Orthorhombic KNa2P from first principles

This crystal was modelled from CsNa2P (Pmmn) by replacing Cs by K.

How was it computed?
Structure relaxed by HSE06 in our DFT code. Relaxed separately: r2SCAN (our DFT code) and the machine-learned potential PET-OMAD-S.

Computing times, on virtual CPUs of a shared AMD EPYC server
Method | k-points | One run
HSE06 (our DFT code) | 5×4×3 | 55 s on 2 CPUs
r2SCAN (our DFT code) | 5×4×3 | 38 s on 1 CPU
r2SCAN+D3(BJ) (GPAW) | 5×4×3 | not given
TASK (VASP) | 5×4×3 | not given
r2SCAN0 (our DFT code) | 3×3×2 | 62 s on 1 CPU
PET-OMAD-S | n/a | under 1 s on 1 CPU
One run is the wall time to compute the 8-atom cell from scratch, at fixed geometry with those k-points, plus any analysis of its bands, orbitals and charges, which differs between methods. Semilocal runs correct the energies, forces and stresses of r2SCAN0 (our DFT code) for a coarse k-mesh, and a single run's time leaves them out.

The formation energy's elemental references include orthorhombic P.

What does the calculation predict?
Property | HSE06 | r2SCAN | PET-OMAD-S
Band gap (eV) | 0.86 | 0.72 | n/a
Formation energy (eV/atom) | −0.333 | −0.414 | −0.282
Volume per atom (Å³) | 28.08 | 27.98 | 27.65
Bulk modulus (GPa) | n/a | n/a | 18
Harmonic-mean electron mass (m_e) | n/a | 0.151 | n/a
Shear modulus (GPa) | n/a | n/a | 11

In HSE06 the gap is direct. TASK in the program VASP disagrees on the band gap, giving 2.12 eV. r2SCAN0 typically makes a semiconductor's gap 0.7 eV too wide. The hybrid r2SCAN0 in our DFT code disagrees on the band gap, giving 1.78 eV. Local-orbital PBEsol+D3(BJ) in the program SIESTA has no result, as its relaxation didn't settle in 14 steps.

What is known of its stability?
At 0 K, HSE06 finds no imaginary vibration at the zone centre.

Where are the atoms?
The crystal is orthorhombic (Pmmn). Its primitive cell in fractional coordinates:
a, b, c = 4.923, 6.444, 7.082 Å; α, β, γ = 90°, 90°, 90°
Na 0 0.7731 0.6152
Na 0.5 0.7269 0.3848
Na 0 0.2269 0.6152
Na 0.5 0.2731 0.3848
P 0 0.5 0.2852
P 0.5 0 0.7148
K 0 0 0.0607
K 0.5 0.5 0.9393